Relaxed structures: Ti2Ni2Ga

One point defect at a time was put into Ti2Ni2Ga: Ga-on-Ti antisite; Ni vacancy; Ti-on-Ga antisite. The perfect cell has 30 atoms. Its lattice was held, and the atoms relaxed.

Ti2Ni2Ga (P4/mbm), relaxed in PBEsol:
{"group": "P4/mbm", "cell": {"a": 6.673, "c": 3.02}, "sites": [["Ga", "2b", 0, 0, 0.5], ["Ni", "4h", 0.1282, 0.3718, 0.5], ["Ti", "4g", 0.1702, 0.6702, 0]]}

A neutral Ga-on-Ti antisite in Ti2Ni2Ga (P4/mbm), 30-atom cell, relaxed in r2SCAN:
{"group": "Amm2", "cell": {"a": 9.108, "b": 9.482, "c": 9.482}, "sites": [["Ga", "2a", 0, 0, 0.6543], ["Ga", "4e", 0.5, 0.2499, 0.2492], ["Ga", "8f", 0.1716, 0.2462, 0.2518], ["Ni", "2b", 0.5, 0, 0.1268], ["Ni", "2b", 0.5, 0, 0.871], ["Ni", "4c", 0.1473, 0, 0.8675], ["Ni", "4c", 0.1633, 0, 0.1269], ["Ni", "4e", 0.5, 0.1284, 0.5018], ["Ni", "8f", 0.1751, 0.1293, 0.502], ["Ti", "2a", 0, 0, 0.3364], ["Ti", "4c", 0.3298, 0, 0.6747], ["Ti", "4c", 0.3362, 0, 0.3302], ["Ti", "4d", 0, 0.1742, 0.0034], ["Ti", "8f", 0.3329, 0.1662, 0.9972]]}

A neutral Ga-on-Ti antisite in Ti2Ni2Ga (P4/mbm), 30-atom cell, relaxed in PBEsol:
{"group": "Amm2", "cell": {"a": 9.06, "b": 9.437, "c": 9.437}, "sites": [["Ga", "2a", 0, 0, 0.6533], ["Ga", "4e", 0.5, 0.2498, 0.2493], ["Ga", "8f", 0.171, 0.2463, 0.2519], ["Ni", "2b", 0.5, 0, 0.1267], ["Ni", "2b", 0.5, 0, 0.8712], ["Ni", "4c", 0.1468, 0, 0.8677], ["Ni", "4c", 0.1622, 0, 0.1267], ["Ni", "4e", 0.5, 0.1284, 0.5019], ["Ni", "8f", 0.1767, 0.1292, 0.5018], ["Ti", "2a", 0, 0, 0.3369], ["Ti", "4c", 0.33, 0, 0.6755], ["Ti", "4c", 0.3361, 0, 0.3295], ["Ti", "4d", 0, 0.1756, 0.0033], ["Ti", "8f", 0.3328, 0.1658, 0.9973]]}

A neutral Ni vacancy in Ti2Ni2Ga (P4/mbm), 30-atom cell, relaxed in r2SCAN:
{"group": "Amm2", "cell": {"a": 9.108, "b": 9.482, "c": 9.482}, "sites": [["Ga", "4d", 0, 0.2465, 0.247], ["Ga", "8f", 0.3332, 0.2497, 0.2501], ["Ni", "2a", 0, 0, 0.1172], ["Ni", "4c", 0.346, 0, 0.13], ["Ni", "4c", 0.3539, 0, 0.8724], ["Ni", "4d", 0, 0.1304, 0.5025], ["Ni", "8f", 0.3054, 0.1282, 0.5039], ["Ti", "2b", 0.5, 0, 0.3441], ["Ti", "2b", 0.5, 0, 0.6564], ["Ti", "4c", 0.1631, 0, 0.6865], ["Ti", "4c", 0.1648, 0, 0.3251], ["Ti", "4e", 0.5, 0.185, 0.0023], ["Ti", "8f", 0.1657, 0.1585, 0.9906]]}

A neutral Ni vacancy in Ti2Ni2Ga (P4/mbm), 30-atom cell, relaxed in PBEsol:
{"group": "Amm2", "cell": {"a": 9.06, "b": 9.437, "c": 9.437}, "sites": [["Ga", "4d", 0, 0.2466, 0.2469], ["Ga", "8f", 0.3331, 0.2496, 0.2501], ["Ni", "2a", 0, 0, 0.1171], ["Ni", "4c", 0.3467, 0, 0.1297], ["Ni", "4c", 0.3544, 0, 0.8727], ["Ni", "4d", 0, 0.1302, 0.5024], ["Ni", "8f", 0.3051, 0.1279, 0.5042], ["Ti", "2b", 0.5, 0, 0.3446], ["Ti", "2b", 0.5, 0, 0.6563], ["Ti", "4c", 0.1622, 0, 0.6883], ["Ti", "4c", 0.1647, 0, 0.3243], ["Ti", "4e", 0.5, 0.1862, 0.0023], ["Ti", "8f", 0.1657, 0.1586, 0.9899]]}

A neutral Ti-on-Ga antisite in Ti2Ni2Ga (P4/mbm), 30-atom cell, relaxed in r2SCAN:
{"group": "P4/m", "cell": {"a": 6.705, "c": 9.108}, "sites": [["Ga", "1c", 0.5, 0.5, 0], ["Ga", "2g", 0, 0, 0.3259], ["Ga", "2h", 0.5, 0.5, 0.3359], ["Ni", "4j", 0.1228, 0.3656, 0], ["Ni", "8l", 0.1252, 0.3687, 0.332], ["Ti", "1a", 0, 0, 0], ["Ti", "4k", 0.1729, 0.6654, 0.5], ["Ti", "8l", 0.1799, 0.6605, 0.1673]]}

A neutral Ti-on-Ga antisite in Ti2Ni2Ga (P4/mbm), 30-atom cell, relaxed in PBEsol:
{"group": "P4/m", "cell": {"a": 6.673, "c": 9.06}, "sites": [["Ga", "1c", 0.5, 0.5, 0], ["Ga", "2g", 0, 0, 0.3263], ["Ga", "2h", 0.5, 0.5, 0.336], ["Ni", "4j", 0.1224, 0.366, 0], ["Ni", "8l", 0.1248, 0.3688, 0.332], ["Ti", "1a", 0, 0, 0], ["Ti", "4k", 0.1728, 0.6659, 0.5], ["Ti", "8l", 0.1802, 0.6606, 0.1673]]}
